Relaxed structures: Sc2InAlO6

In Sc2InAlO6, every In atom was replaced by Ga, La or Bi. Each began in the structure of Sc2InAlO6, and the atoms and the lattice relaxed within its symmetry.

Sc2InAlO6 (R3), relaxed in MS2 (VASP):
{"group": "R3", "cell": {"a": 5.266, "c": 13.847}, "sites": [["Al", "3a", 0, 0, 0.6496], ["In", "3a", 0, 0, 0.3607], ["O", "9b", 0.0234, 0.7304, 0.7447], ["O", "9b", 0.0381, 0.3343, 0.2491], ["Sc", "3a", 0, 0, 0.147], ["Sc", "3a", 0, 0, 0.8611]]}

Sc2GaAlO6 (R3), relaxed in r2SCAN (VASP):
{"group": "R3", "cell": {"a": 5.106, "c": 13.803}, "sites": [["Al", "3a", 0, 0, 0.3479], ["Ga", "3a", 0, 0, 0.6488], ["O", "9b", 0.0111, 0.7099, 0.2555], ["O", "9b", 0.0409, 0.344, 0.4135], ["Sc", "3a", 0, 0, 0.1377], ["Sc", "3a", 0, 0, 0.8584]]}

Sc2GaAlO6 (R3), relaxed in MS2 (VASP):
{"group": "R3", "cell": {"a": 5.113, "c": 13.769}, "sites": [["Al", "3a", 0, 0, 0.3485], ["Ga", "3a", 0, 0, 0.6471], ["O", "9b", 0.013, 0.7112, 0.2557], ["O", "9b", 0.0422, 0.3437, 0.4139], ["Sc", "3a", 0, 0, 0.1386], ["Sc", "3a", 0, 0, 0.8567]]}

Sc2LaAlO6 (R3), relaxed in r2SCAN (VASP):
{"group": "R3", "cell": {"a": 5.444, "c": 13.488}, "sites": [["Al", "3a", 0, 0, 0.6475], ["La", "3a", 0, 0, 0.3974], ["O", "9b", 0.0316, 0.59, 0.4078], ["O", "9b", 0.0548, 0.3532, 0.239], ["Sc", "3a", 0, 0, 0.1525], ["Sc", "3a", 0, 0, 0.8621]]}

Sc2LaAlO6 (R3), relaxed in MS2 (VASP):
{"group": "R3", "cell": {"a": 5.444, "c": 13.471}, "sites": [["Al", "3a", 0, 0, 0.6474], ["La", "3a", 0, 0, 0.3979], ["O", "9b", 0.032, 0.5921, 0.4076], ["O", "9b", 0.0558, 0.3532, 0.239], ["Sc", "3a", 0, 0, 0.1529], ["Sc", "3a", 0, 0, 0.8619]]}

Sc2BiAlO6 (R3), relaxed in r2SCAN (VASP):
{"group": "R3", "cell": {"a": 5.403, "c": 13.749}, "sites": [["Al", "3a", 0, 0, 0.3514], ["Bi", "3a", 0, 0, 0.6261], ["O", "9b", 0.0064, 0.3786, 0.0868], ["O", "9b", 0.1024, 0.7349, 0.9235], ["Sc", "3a", 0, 0, 0.1398], ["Sc", "3a", 0, 0, 0.8517]]}

Sc2BiAlO6 (R3), relaxed in MS2 (VASP):
{"group": "R3", "cell": {"a": 5.406, "c": 13.718}, "sites": [["Al", "3a", 0, 0, 0.6484], ["Bi", "3a", 0, 0, 0.3753], ["O", "9b", 0.0346, 0.5991, 0.4095], ["O", "9b", 0.0465, 0.3403, 0.246], ["Sc", "3a", 0, 0, 0.1495], ["Sc", "3a", 0, 0, 0.8601]]}

Sc2LaAlO6 (R3), held on the lattice of Sc2InAlO6, relaxed in r2SCAN (VASP):
{"group": "R3", "cell": {"a": 5.258, "c": 13.867}, "sites": [["Al", "3a", 0, 0, 0.6479], ["La", "3a", 0, 0, 0.3903], ["O", "9b", 0.0275, 0.5792, 0.4073], ["O", "9b", 0.0512, 0.3496, 0.2416], ["Sc", "3a", 0, 0, 0.154], ["Sc", "3a", 0, 0, 0.861]]}

Sc2LaAlO6 (R3), held on the lattice of Sc2InAlO6, relaxed in PBEsol (VASP):
{"group": "R3", "cell": {"a": 5.246, "c": 13.817}, "sites": [["Al", "3a", 0, 0, 0.6477], ["La", "3a", 0, 0, 0.3902], ["O", "9b", 0.027, 0.5796, 0.4076], ["O", "9b", 0.0492, 0.348, 0.2415], ["Sc", "3a", 0, 0, 0.154], ["Sc", "3a", 0, 0, 0.8608]]}

Sc2LaAlO6 (R3), held on the lattice of Sc2InAlO6, relaxed in MS2 (VASP):
{"group": "R3", "cell": {"a": 5.264, "c": 13.843}, "sites": [["Al", "3a", 0, 0, 0.6478], ["La", "3a", 0, 0, 0.3909], ["O", "9b", 0.028, 0.5815, 0.4071], ["O", "9b", 0.0524, 0.3497, 0.2416], ["Sc", "3a", 0, 0, 0.1546], ["Sc", "3a", 0, 0, 0.8605]]}
